Relaxed structures: C10H8N2S

Hydrostatic pressure was applied to C10H8N2S. The atoms and the lattice relaxed at each pressure.

C10H8N2S (P-1), relaxed in r2SCAN+D3(BJ) (our DFT code) (doubtful: two programs disagree under rVV10):
{"group": "P-1", "cell": {"a": 5.575, "b": 8.108, "c": 10.285, "alpha": 70.69, "beta": 74.29, "gamma": 81.98}, "sites": [["C", "2i", 0.0836, 0.9139, 0.8003], ["C", "2i", 0.1001, 0.1483, 0.0771], ["C", "2i", 0.1123, 0.1702, 0.333], ["C", "2i", 0.1511, 0.4255, 0.6449], ["C", "2i", 0.2242, 0.418, 0.7655], ["C", "2i", 0.3004, 0.2275, 0.0846], ["C", "2i", 0.305, 0.2388, 0.2166], ["C", "2i", 0.4225, 0.7644, 0.3065], ["C", "2i", 0.4412, 0.3186, 0.7913], ["C", "2i", 0.4881, 0.2519, 0.5757], ["H", "2i", 0.0167, 0.498, 0.3787], ["H", "2i", 0.0853, 0.1356, 0.9784], ["H", "2i", 0.1136, 0.4872, 0.8374], ["H", "2i", 0.1153, 0.1774, 0.436], ["H", "2i", 0.2409, 0.9759, 0.8042], ["H", "2i", 0.252, 0.8414, 0.2912], ["H", "2i", 0.4107, 0.8146, 0.5007], ["H", "2i", 0.4546, 0.2992, 0.2296], ["N", "2i", 0.0815, 0.9046, 0.6734], ["N", "2i", 0.2784, 0.3439, 0.5512], ["S", "2i", 0.4456, 0.697, 0.0599]]}

C10H8N2S (P-1), relaxed in rVV10 (our DFT code) (doubtful: two programs disagree under rVV10):
{"group": "P-1", "cell": {"a": 5.568, "b": 8.121, "c": 10.314, "alpha": 104.62, "beta": 105.46, "gamma": 98.08}, "sites": [["C", "2i", 0.0126, 0.4194, 0.2354], ["C", "2i", 0.0637, 0.7491, 0.5747], ["C", "2i", 0.1157, 0.9144, 0.2012], ["C", "2i", 0.1767, 0.8517, 0.078], ["C", "2i", 0.207, 0.4267, 0.356], ["C", "2i", 0.2316, 0.6806, 0.7904], ["C", "2i", 0.271, 0.7649, 0.6927], ["C", "2i", 0.3857, 0.7719, 0.0848], ["C", "2i", 0.4479, 0.8295, 0.3341], ["C", "2i", 0.4766, 0.2396, 0.7833], ["H", "2i", 0.0466, 0.0232, 0.8023], ["H", "2i", 0.052, 0.4898, 0.1636], ["H", "2i", 0.0619, 0.8645, 0.9793], ["H", "2i", 0.0894, 0.8165, 0.4983], ["H", "2i", 0.3134, 0.3008, 0.7707], ["H", "2i", 0.3995, 0.5038, 0.3797], ["H", "2i", 0.4448, 0.1779, 0.563], ["H", "2i", 0.4581, 0.8422, 0.7078], ["N", "2i", 0.1726, 0.344, 0.4501], ["N", "2i", 0.2461, 0.9051, 0.3285], ["S", "2i", 0.4959, 0.695, 0.9391]]}

C10H8N2S (P-1), relaxed in r2SCAN+D3(BJ)-ATM (our DFT code):
{"group": "P-1", "cell": {"a": 5.608, "b": 8.151, "c": 10.31, "alpha": 70.6, "beta": 74.34, "gamma": 81.95}, "sites": [["C", "2i", 0.0828, 0.9131, 0.8004], ["C", "2i", 0.0997, 0.1485, 0.0772], ["C", "2i", 0.1123, 0.1708, 0.3323], ["C", "2i", 0.1524, 0.4246, 0.6448], ["C", "2i", 0.2243, 0.4167, 0.7654], ["C", "2i", 0.2991, 0.2271, 0.0846], ["C", "2i", 0.304, 0.2386, 0.2161], ["C", "2i", 0.4241, 0.7647, 0.3058], ["C", "2i", 0.4398, 0.3176, 0.7916], ["C", "2i", 0.4878, 0.2521, 0.5762], ["H", "2i", 0.0145, 0.4993, 0.379], ["H", "2i", 0.0848, 0.1357, 0.9788], ["H", "2i", 0.114, 0.4854, 0.8371], ["H", "2i", 0.1154, 0.178, 0.435], ["H", "2i", 0.2394, 0.9746, 0.8042], ["H", "2i", 0.2547, 0.8415, 0.2903], ["H", "2i", 0.411, 0.8136, 0.5001], ["H", "2i", 0.4528, 0.2987, 0.2289], ["N", "2i", 0.0805, 0.9037, 0.6738], ["N", "2i", 0.2795, 0.3438, 0.5513], ["S", "2i", 0.4481, 0.698, 0.0596]]}

C10H8N2S (P-1), relaxed in HSE06+D3(BJ) (our DFT code):
{"group": "P-1", "cell": {"a": 5.602, "b": 8.188, "c": 10.293, "alpha": 104.46, "beta": 105.72, "gamma": 98.32}, "sites": [["C", "2i", 0.0124, 0.4154, 0.2343], ["C", "2i", 0.0623, 0.7496, 0.5767], ["C", "2i", 0.1187, 0.9115, 0.2003], ["C", "2i", 0.177, 0.8508, 0.0774], ["C", "2i", 0.2042, 0.4229, 0.3547], ["C", "2i", 0.2288, 0.6836, 0.7918], ["C", "2i", 0.2674, 0.7665, 0.6947], ["C", "2i", 0.3824, 0.7724, 0.0837], ["C", "2i", 0.4456, 0.8271, 0.3312], ["C", "2i", 0.481, 0.2398, 0.7855], ["H", "2i", 0.041, 0.0271, 0.8028], ["H", "2i", 0.0513, 0.4848, 0.1629], ["H", "2i", 0.0629, 0.864, 0.9793], ["H", "2i", 0.0879, 0.8151, 0.5002], ["H", "2i", 0.3203, 0.3002, 0.7735], ["H", "2i", 0.3948, 0.4989, 0.3782], ["H", "2i", 0.448, 0.181, 0.5665], ["H", "2i", 0.4522, 0.8438, 0.7104], ["N", "2i", 0.1698, 0.3422, 0.4478], ["N", "2i", 0.2481, 0.9012, 0.3259], ["S", "2i", 0.489, 0.6978, 0.9394]]}

C10H8N2S (P-1), relaxed in LDA (SIESTA):
{"group": "P-1", "cell": {"a": 5.407, "b": 7.716, "c": 10.138, "alpha": 70.1, "beta": 74.71, "gamma": 81.9}, "sites": [["C", "2i", 0.0949, 0.1471, 0.0771], ["C", "2i", 0.0983, 0.9178, 0.7976], ["C", "2i", 0.1052, 0.1701, 0.3402], ["C", "2i", 0.1424, 0.4301, 0.6391], ["C", "2i", 0.2182, 0.4241, 0.7632], ["C", "2i", 0.3047, 0.2301, 0.0857], ["C", "2i", 0.3084, 0.2414, 0.2216], ["C", "2i", 0.4088, 0.7667, 0.3086], ["C", "2i", 0.4471, 0.3212, 0.7907], ["C", "2i", 0.4979, 0.2479, 0.5703], ["H", "2i", 0.0373, 0.4876, 0.3881], ["H", "2i", 0.0795, 0.1344, 0.9731], ["H", "2i", 0.0984, 0.4999, 0.837], ["H", "2i", 0.1102, 0.1789, 0.4479], ["H", "2i", 0.225, 0.8478, 0.2915], ["H", "2i", 0.2664, 0.9846, 0.8022], ["H", "2i", 0.3923, 0.8254, 0.5087], ["H", "2i", 0.4675, 0.3056, 0.2371], ["N", "2i", 0.0972, 0.9074, 0.6676], ["N", "2i", 0.2774, 0.3432, 0.5447], ["S", "2i", 0.4335, 0.691, 0.0598]]}

C10H8N2S (P-1), at 1.5 GPa, relaxed in r2SCAN+D3(BJ) (our DFT code):
{"group": "P-1", "cell": {"a": 5.405, "b": 7.759, "c": 10.1, "alpha": 70.68, "beta": 74.55, "gamma": 82.72}, "sites": [["C", "2i", 0.0901, 0.9189, 0.8012], ["C", "2i", 0.1045, 0.1443, 0.0765], ["C", "2i", 0.1066, 0.168, 0.338], ["C", "2i", 0.1476, 0.4294, 0.6472], ["C", "2i", 0.2295, 0.4237, 0.7676], ["C", "2i", 0.3104, 0.2378, 0.2219], ["C", "2i", 0.3106, 0.226, 0.087], ["C", "2i", 0.4097, 0.7633, 0.3094], ["C", "2i", 0.4544, 0.322, 0.7909], ["C", "2i", 0.4912, 0.2507, 0.5736], ["H", "2i", 0.0264, 0.4931, 0.3751], ["H", "2i", 0.0934, 0.131, 0.9754], ["H", "2i", 0.106, 0.1759, 0.4432], ["H", "2i", 0.1187, 0.4945, 0.8418], ["H", "2i", 0.2328, 0.8409, 0.2962], ["H", "2i", 0.2521, 0.9827, 0.8075], ["H", "2i", 0.4101, 0.8196, 0.5038], ["H", "2i", 0.4642, 0.2994, 0.238], ["N", "2i", 0.0933, 0.9084, 0.6716], ["N", "2i", 0.2734, 0.3439, 0.5519], ["S", "2i", 0.4251, 0.6968, 0.0585]]}

C10H8N2S (P-1), at 1.5 GPa, relaxed in rVV10 (our DFT code):
{"group": "P-1", "cell": {"a": 5.405, "b": 7.813, "c": 10.141, "alpha": 104.96, "beta": 105.38, "gamma": 97.28}, "sites": [["C", "2i", 0.0036, 0.425, 0.2332], ["C", "2i", 0.0647, 0.75, 0.5728], ["C", "2i", 0.1092, 0.9193, 0.1994], ["C", "2i", 0.1815, 0.8557, 0.0768], ["C", "2i", 0.2066, 0.4308, 0.3537], ["C", "2i", 0.2452, 0.6772, 0.7902], ["C", "2i", 0.2809, 0.7636, 0.69], ["C", "2i", 0.3988, 0.7735, 0.087], ["C", "2i", 0.4475, 0.8319, 0.3386], ["C", "2i", 0.4656, 0.2385, 0.778], ["H", "2i", 0.0405, 0.4968, 0.1591], ["H", "2i", 0.0599, 0.0165, 0.8067], ["H", "2i", 0.0684, 0.869, 0.9756], ["H", "2i", 0.0866, 0.8211, 0.4954], ["H", "2i", 0.2953, 0.3007, 0.7622], ["H", "2i", 0.4034, 0.5092, 0.3762], ["H", "2i", 0.4467, 0.176, 0.5561], ["H", "2i", 0.4718, 0.8415, 0.7031], ["N", "2i", 0.1761, 0.3444, 0.4493], ["N", "2i", 0.2367, 0.909, 0.3295], ["S", "2i", 0.4815, 0.3049, 0.0592]]}

C10H8N2S (P-1), at 1.5 GPa, relaxed in r2SCAN+D3(BJ)-ATM (our DFT code):
{"group": "P-1", "cell": {"a": 5.423, "b": 7.789, "c": 10.116, "alpha": 70.67, "beta": 74.56, "gamma": 82.69}, "sites": [["C", "2i", 0.0895, 0.9183, 0.8012], ["C", "2i", 0.1042, 0.1445, 0.0766], ["C", "2i", 0.107, 0.1684, 0.3375], ["C", "2i", 0.1487, 0.4287, 0.6469], ["C", "2i", 0.2297, 0.4227, 0.7673], ["C", "2i", 0.3098, 0.2259, 0.0869], ["C", "2i", 0.31, 0.2379, 0.2215], ["C", "2i", 0.4105, 0.7637, 0.3091], ["C", "2i", 0.4537, 0.3213, 0.791], ["C", "2i", 0.4914, 0.2506, 0.5738], ["H", "2i", 0.0246, 0.4939, 0.3756], ["H", "2i", 0.0929, 0.1312, 0.9757], ["H", "2i", 0.1066, 0.1764, 0.4424], ["H", "2i", 0.119, 0.4933, 0.8414], ["H", "2i", 0.2342, 0.8411, 0.2957], ["H", "2i", 0.2511, 0.9818, 0.8074], ["H", "2i", 0.4095, 0.8192, 0.5036], ["H", "2i", 0.4633, 0.2994, 0.2374], ["N", "2i", 0.0924, 0.9077, 0.6719], ["N", "2i", 0.2745, 0.3436, 0.5518], ["S", "2i", 0.4267, 0.6974, 0.0585]]}

C10H8N2S (P-1), at 1.5 GPa, relaxed in HSE06+D3(BJ) (our DFT code):
{"group": "P-1", "cell": {"a": 5.414, "b": 7.783, "c": 10.1, "alpha": 70.98, "beta": 74.54, "gamma": 82.48}, "sites": [["C", "2i", 0.0885, 0.9171, 0.8007], ["C", "2i", 0.1032, 0.1454, 0.0767], ["C", "2i", 0.1098, 0.1698, 0.3366], ["C", "2i", 0.1464, 0.4278, 0.6474], ["C", "2i", 0.2264, 0.4218, 0.7679], ["C", "2i", 0.3088, 0.2265, 0.0862], ["C", "2i", 0.3108, 0.2389, 0.2203], ["C", "2i", 0.4136, 0.765, 0.3084], ["C", "2i", 0.4502, 0.3203, 0.7916], ["C", "2i", 0.4897, 0.2498, 0.5742], ["H", "2i", 0.0273, 0.4948, 0.375], ["H", "2i", 0.09, 0.1319, 0.976], ["H", "2i", 0.1112, 0.1782, 0.4413], ["H", "2i", 0.115, 0.493, 0.8418], ["H", "2i", 0.2374, 0.8431, 0.2948], ["H", "2i", 0.2504, 0.9807, 0.8063], ["H", "2i", 0.4098, 0.8196, 0.5037], ["H", "2i", 0.4643, 0.3007, 0.2355], ["N", "2i", 0.0891, 0.9061, 0.6722], ["N", "2i", 0.2734, 0.3431, 0.5523], ["S", "2i", 0.4296, 0.6968, 0.0589]]}

C10H8N2S (P-1), at 1.5 GPa, relaxed in LDA (SIESTA):
{"group": "P-1", "cell": {"a": 5.289, "b": 7.48, "c": 9.994, "alpha": 70.21, "beta": 74.94, "gamma": 82.63}, "sites": [["C", "2i", 0.1002, 0.1676, 0.343], ["C", "2i", 0.1007, 0.1431, 0.0753], ["C", "2i", 0.1018, 0.9223, 0.8003], ["C", "2i", 0.1429, 0.4336, 0.6403], ["C", "2i", 0.2248, 0.4287, 0.7646], ["C", "2i", 0.3127, 0.2397, 0.2255], ["C", "2i", 0.314, 0.228, 0.087], ["C", "2i", 0.3982, 0.7659, 0.3109], ["C", "2i", 0.4588, 0.3237, 0.7903], ["C", "2i", 0.499, 0.7534, 0.4314], ["H", "2i", 0.0403, 0.4827, 0.3866], ["H", "2i", 0.0897, 0.1302, 0.969], ["H", "2i", 0.1017, 0.1772, 0.4526], ["H", "2i", 0.1054, 0.5055, 0.8403], ["H", "2i", 0.21, 0.8472, 0.2953], ["H", "2i", 0.2731, 0.9906, 0.8074], ["H", "2i", 0.3923, 0.8304, 0.511], ["H", "2i", 0.4744, 0.3041, 0.2445], ["N", "2i", 0.1063, 0.9108, 0.6681], ["N", "2i", 0.2755, 0.3431, 0.5449], ["S", "2i", 0.4161, 0.6918, 0.0587]]}

C10H8N2S (P-1), at 3 GPa, relaxed in r2SCAN+D3(BJ) (our DFT code):
{"group": "P-1", "cell": {"a": 5.312, "b": 7.557, "c": 9.979, "alpha": 70.64, "beta": 74.6, "gamma": 82.96}, "sites": [["C", "2i", 0.0933, 0.9218, 0.8021], ["C", "2i", 0.1027, 0.1664, 0.3411], ["C", "2i", 0.1078, 0.142, 0.0759], ["C", "2i", 0.1449, 0.4319, 0.6486], ["C", "2i", 0.2319, 0.4275, 0.7688], ["C", "2i", 0.3132, 0.2368, 0.2254], ["C", "2i", 0.3166, 0.2251, 0.0884], ["C", "2i", 0.4022, 0.7623, 0.3115], ["C", "2i", 0.462, 0.3246, 0.7904], ["C", "2i", 0.4928, 0.2499, 0.5721], ["H", "2i", 0.0329, 0.49, 0.373], ["H", "2i", 0.0994, 0.1747, 0.4477], ["H", "2i", 0.0995, 0.1287, 0.9731], ["H", "2i", 0.1208, 0.4994, 0.8446], ["H", "2i", 0.2211, 0.8401, 0.2997], ["H", "2i", 0.2576, 0.9866, 0.8098], ["H", "2i", 0.4098, 0.8231, 0.5059], ["H", "2i", 0.469, 0.2986, 0.2436], ["N", "2i", 0.1004, 0.9105, 0.6707], ["N", "2i", 0.27, 0.3439, 0.5523], ["S", "2i", 0.4135, 0.696, 0.0579]]}

C10H8N2S (P-1), at 3 GPa, relaxed in rVV10 (our DFT code):
{"group": "P-1", "cell": {"a": 5.308, "b": 7.628, "c": 10.014, "alpha": 105.13, "beta": 105.25, "gamma": 96.93}, "sites": [["C", "2i", 0.0012, 0.5705, 0.7682], ["C", "2i", 0.0645, 0.7505, 0.5717], ["C", "2i", 0.1056, 0.9226, 0.1982], ["C", "2i", 0.1852, 0.8583, 0.0759], ["C", "2i", 0.2071, 0.434, 0.352], ["C", "2i", 0.2529, 0.6741, 0.7898], ["C", "2i", 0.2862, 0.7624, 0.6882], ["C", "2i", 0.4073, 0.7746, 0.0883], ["C", "2i", 0.447, 0.834, 0.3417], ["C", "2i", 0.4587, 0.2372, 0.7746], ["H", "2i", 0.034, 0.5026, 0.1562], ["H", "2i", 0.0674, 0.0122, 0.8096], ["H", "2i", 0.0735, 0.8715, 0.973], ["H", "2i", 0.0837, 0.8246, 0.4939], ["H", "2i", 0.2841, 0.2997, 0.7564], ["H", "2i", 0.4066, 0.5132, 0.3739], ["H", "2i", 0.4486, 0.1741, 0.5515], ["H", "2i", 0.4795, 0.8406, 0.6999], ["N", "2i", 0.1792, 0.3449, 0.4486], ["N", "2i", 0.2307, 0.9116, 0.3302], ["S", "2i", 0.4683, 0.3061, 0.0586]]}

C10H8N2S (P-1), at 3 GPa, relaxed in r2SCAN+D3(BJ)-ATM (our DFT code):
{"group": "P-1", "cell": {"a": 5.322, "b": 7.583, "c": 9.992, "alpha": 70.67, "beta": 74.62, "gamma": 82.98}, "sites": [["C", "2i", 0.0927, 0.9215, 0.802], ["C", "2i", 0.1033, 0.1666, 0.3407], ["C", "2i", 0.1078, 0.142, 0.076], ["C", "2i", 0.1459, 0.4315, 0.6484], ["C", "2i", 0.2322, 0.4269, 0.7687], ["C", "2i", 0.3131, 0.2369, 0.225], ["C", "2i", 0.3162, 0.225, 0.0883], ["C", "2i", 0.4029, 0.7625, 0.3111], ["C", "2i", 0.4614, 0.3241, 0.7905], ["C", "2i", 0.4929, 0.2499, 0.5724], ["H", "2i", 0.0312, 0.4904, 0.3734], ["H", "2i", 0.0993, 0.1285, 0.9735], ["H", "2i", 0.1004, 0.1749, 0.4472], ["H", "2i", 0.1212, 0.4987, 0.8442], ["H", "2i", 0.2224, 0.8402, 0.2991], ["H", "2i", 0.2567, 0.9863, 0.8096], ["H", "2i", 0.4095, 0.8228, 0.5056], ["H", "2i", 0.4687, 0.2987, 0.243], ["N", "2i", 0.0994, 0.9102, 0.6708], ["N", "2i", 0.2709, 0.3438, 0.5522], ["S", "2i", 0.4145, 0.6963, 0.0578]]}

C10H8N2S (P-1), at 3 GPa, relaxed in HSE06+D3(BJ) (our DFT code):
{"group": "P-1", "cell": {"a": 5.31, "b": 7.564, "c": 9.976, "alpha": 70.84, "beta": 74.66, "gamma": 82.83}, "sites": [["C", "2i", 0.0915, 0.9206, 0.8014], ["C", "2i", 0.1066, 0.1683, 0.3398], ["C", "2i", 0.1073, 0.1424, 0.0763], ["C", "2i", 0.1438, 0.4305, 0.6489], ["C", "2i", 0.2297, 0.4256, 0.7693], ["C", "2i", 0.3148, 0.2381, 0.2237], ["C", "2i", 0.3162, 0.2254, 0.0877], ["C", "2i", 0.4052, 0.764, 0.3105], ["C", "2i", 0.459, 0.3227, 0.7911], ["C", "2i", 0.4915, 0.2494, 0.5725], ["H", "2i", 0.0341, 0.4914, 0.3727], ["H", "2i", 0.0973, 0.1285, 0.974], ["H", "2i", 0.1054, 0.1771, 0.446], ["H", "2i", 0.1182, 0.4978, 0.8448], ["H", "2i", 0.2246, 0.8425, 0.2984], ["H", "2i", 0.2561, 0.9856, 0.8083], ["H", "2i", 0.4095, 0.8225, 0.5061], ["H", "2i", 0.471, 0.3003, 0.2409], ["N", "2i", 0.096, 0.9085, 0.6711], ["N", "2i", 0.2698, 0.3435, 0.5526], ["S", "2i", 0.4157, 0.6967, 0.0582]]}

C10H8N2S (P-1), at 3 GPa, relaxed in LDA (SIESTA):
{"group": "P-1", "cell": {"a": 5.2, "b": 7.346, "c": 9.89, "alpha": 70.15, "beta": 74.9, "gamma": 83.09}, "sites": [["C", "2i", 0.0969, 0.1663, 0.3448], ["C", "2i", 0.103, 0.9256, 0.8021], ["C", "2i", 0.1069, 0.1402, 0.0739], ["C", "2i", 0.143, 0.4364, 0.6415], ["C", "2i", 0.2305, 0.4324, 0.7654], ["C", "2i", 0.3168, 0.2386, 0.2277], ["C", "2i", 0.3225, 0.2265, 0.0875], ["C", "2i", 0.3907, 0.7653, 0.3132], ["C", "2i", 0.4683, 0.3261, 0.7893], ["C", "2i", 0.4979, 0.7546, 0.4326], ["H", "2i", 0.0426, 0.4786, 0.3852], ["H", "2i", 0.0951, 0.1767, 0.4557], ["H", "2i", 0.0995, 0.127, 0.9661], ["H", "2i", 0.1121, 0.5102, 0.8425], ["H", "2i", 0.1994, 0.8469, 0.2988], ["H", "2i", 0.2765, 0.9949, 0.8105], ["H", "2i", 0.3945, 0.8345, 0.5125], ["H", "2i", 0.4802, 0.3035, 0.2488], ["N", "2i", 0.1123, 0.9128, 0.6683], ["N", "2i", 0.273, 0.3432, 0.5454], ["S", "2i", 0.4013, 0.6917, 0.0592]]}

C10H8N2S (P-1), at 4.5 GPa, relaxed in r2SCAN+D3(BJ) (our DFT code):
{"group": "P-1", "cell": {"a": 5.238, "b": 7.425, "c": 9.879, "alpha": 105.62, "beta": 105.35, "gamma": 96.86}, "sites": [["C", "2i", 0.004, 0.5695, 0.77], ["C", "2i", 0.0643, 0.7502, 0.5708], ["C", "2i", 0.1027, 0.9245, 0.1974], ["C", "2i", 0.187, 0.8603, 0.0754], ["C", "2i", 0.2074, 0.4341, 0.35], ["C", "2i", 0.258, 0.6733, 0.7899], ["C", "2i", 0.29, 0.7612, 0.6867], ["C", "2i", 0.4115, 0.776, 0.0894], ["C", "2i", 0.4436, 0.8349, 0.3435], ["C", "2i", 0.4562, 0.2359, 0.7721], ["H", "2i", 0.0298, 0.5031, 0.1529], ["H", "2i", 0.072, 0.0097, 0.8113], ["H", "2i", 0.0771, 0.8737, 0.9714], ["H", "2i", 0.0817, 0.8252, 0.4923], ["H", "2i", 0.2792, 0.298, 0.7523], ["H", "2i", 0.4091, 0.5127, 0.371], ["H", "2i", 0.4544, 0.1742, 0.5488], ["H", "2i", 0.4849, 0.8391, 0.6973], ["N", "2i", 0.1806, 0.3444, 0.4474], ["N", "2i", 0.2249, 0.9123, 0.3301], ["S", "2i", 0.4614, 0.3047, 0.0577]]}

C10H8N2S (P-1), at 4.5 GPa, relaxed in rVV10 (our DFT code):
{"group": "P-1", "cell": {"a": 5.248, "b": 7.479, "c": 9.93, "alpha": 105.38, "beta": 105.22, "gamma": 96.75}, "sites": [["C", "2i", 0.0037, 0.5686, 0.7697], ["C", "2i", 0.0639, 0.7505, 0.5705], ["C", "2i", 0.1032, 0.9248, 0.1979], ["C", "2i", 0.1877, 0.8604, 0.0757], ["C", "2i", 0.2082, 0.4354, 0.3505], ["C", "2i", 0.2577, 0.6727, 0.7897], ["C", "2i", 0.2895, 0.7614, 0.6866], ["C", "2i", 0.4129, 0.7758, 0.0894], ["C", "2i", 0.4465, 0.8349, 0.3438], ["C", "2i", 0.454, 0.2362, 0.7722], ["H", "2i", 0.0306, 0.5045, 0.1533], ["H", "2i", 0.0722, 0.0091, 0.8108], ["H", "2i", 0.0771, 0.874, 0.9717], ["H", "2i", 0.0816, 0.826, 0.492], ["H", "2i", 0.2765, 0.2987, 0.7527], ["H", "2i", 0.4099, 0.5147, 0.3717], ["H", "2i", 0.4501, 0.1739, 0.5485], ["H", "2i", 0.4847, 0.8392, 0.697], ["N", "2i", 0.1818, 0.3451, 0.4482], ["N", "2i", 0.2265, 0.9128, 0.3309], ["S", "2i", 0.4594, 0.3057, 0.0582]]}

C10H8N2S (P-1), at 4.5 GPa, relaxed in r2SCAN+D3(BJ)-ATM (our DFT code):
{"group": "P-1", "cell": {"a": 5.25, "b": 7.441, "c": 9.897, "alpha": 70.6, "beta": 74.62, "gamma": 83.16}, "sites": [["C", "2i", 0.0945, 0.924, 0.8025], ["C", "2i", 0.1006, 0.1655, 0.3431], ["C", "2i", 0.1111, 0.1399, 0.0756], ["C", "2i", 0.1435, 0.4336, 0.6496], ["C", "2i", 0.2341, 0.4299, 0.7697], ["C", "2i", 0.3157, 0.236, 0.2275], ["C", "2i", 0.3215, 0.2241, 0.0892], ["C", "2i", 0.3975, 0.7616, 0.3129], ["C", "2i", 0.4672, 0.3262, 0.7901], ["C", "2i", 0.4936, 0.2495, 0.5712], ["H", "2i", 0.0366, 0.4878, 0.3715], ["H", "2i", 0.0953, 0.1744, 0.4506], ["H", "2i", 0.1049, 0.1264, 0.9718], ["H", "2i", 0.1231, 0.5024, 0.8465], ["H", "2i", 0.2138, 0.8395, 0.302], ["H", "2i", 0.2603, 0.9897, 0.8111], ["H", "2i", 0.4103, 0.8253, 0.5072], ["H", "2i", 0.4728, 0.2981, 0.247], ["N", "2i", 0.1045, 0.9118, 0.6701], ["N", "2i", 0.2677, 0.3441, 0.5525], ["S", "2i", 0.405, 0.6957, 0.0577]]}

C10H8N2S (P-1), at 4.5 GPa, relaxed in HSE06+D3(BJ) (our DFT code):
{"group": "P-1", "cell": {"a": 5.232, "b": 7.417, "c": 9.875, "alpha": 70.75, "beta": 74.71, "gamma": 83.09}, "sites": [["C", "2i", 0.0938, 0.9232, 0.8021], ["C", "2i", 0.1035, 0.1669, 0.3423], ["C", "2i", 0.1107, 0.1403, 0.0757], ["C", "2i", 0.1421, 0.4329, 0.65], ["C", "2i", 0.2323, 0.4289, 0.7702], ["C", "2i", 0.3174, 0.2371, 0.2265], ["C", "2i", 0.3217, 0.2245, 0.0888], ["C", "2i", 0.3992, 0.7631, 0.3121], ["C", "2i", 0.4655, 0.325, 0.7907], ["C", "2i", 0.4927, 0.249, 0.5714], ["H", "2i", 0.0387, 0.4885, 0.3711], ["H", "2i", 0.0998, 0.1761, 0.4497], ["H", "2i", 0.103, 0.1264, 0.972], ["H", "2i", 0.1208, 0.5019, 0.847], ["H", "2i", 0.2154, 0.8416, 0.301], ["H", "2i", 0.2603, 0.9892, 0.8102], ["H", "2i", 0.4098, 0.8251, 0.5076], ["H", "2i", 0.4752, 0.2995, 0.2455], ["N", "2i", 0.1016, 0.9103, 0.6703], ["N", "2i", 0.2672, 0.3439, 0.5529], ["S", "2i", 0.4055, 0.6959, 0.0578]]}

C10H8N2S (P-1), at 4.5 GPa, relaxed in LDA (SIESTA):
{"group": "P-1", "cell": {"a": 5.159, "b": 7.199, "c": 9.816, "alpha": 69.98, "beta": 74.97, "gamma": 83.27}, "sites": [["C", "2i", 0.0958, 0.1654, 0.3465], ["C", "2i", 0.1039, 0.9276, 0.8023], ["C", "2i", 0.1101, 0.1375, 0.0739], ["C", "2i", 0.1413, 0.4374, 0.6432], ["C", "2i", 0.232, 0.4337, 0.7671], ["C", "2i", 0.3199, 0.2371, 0.2298], ["C", "2i", 0.3274, 0.2247, 0.0885], ["C", "2i", 0.3862, 0.7644, 0.3147], ["C", "2i", 0.4731, 0.3269, 0.7893], ["C", "2i", 0.4971, 0.7545, 0.4337], ["H", "2i", 0.0465, 0.4772, 0.383], ["H", "2i", 0.0928, 0.1763, 0.4582], ["H", "2i", 0.1045, 0.124, 0.9652], ["H", "2i", 0.1137, 0.5115, 0.8457], ["H", "2i", 0.1919, 0.8453, 0.3018], ["H", "2i", 0.2791, 0.9977, 0.8112], ["H", "2i", 0.3944, 0.8357, 0.5143], ["H", "2i", 0.4852, 0.3012, 0.2522], ["N", "2i", 0.1155, 0.9135, 0.6678], ["N", "2i", 0.2707, 0.3434, 0.546], ["S", "2i", 0.3935, 0.6931, 0.0585]]}
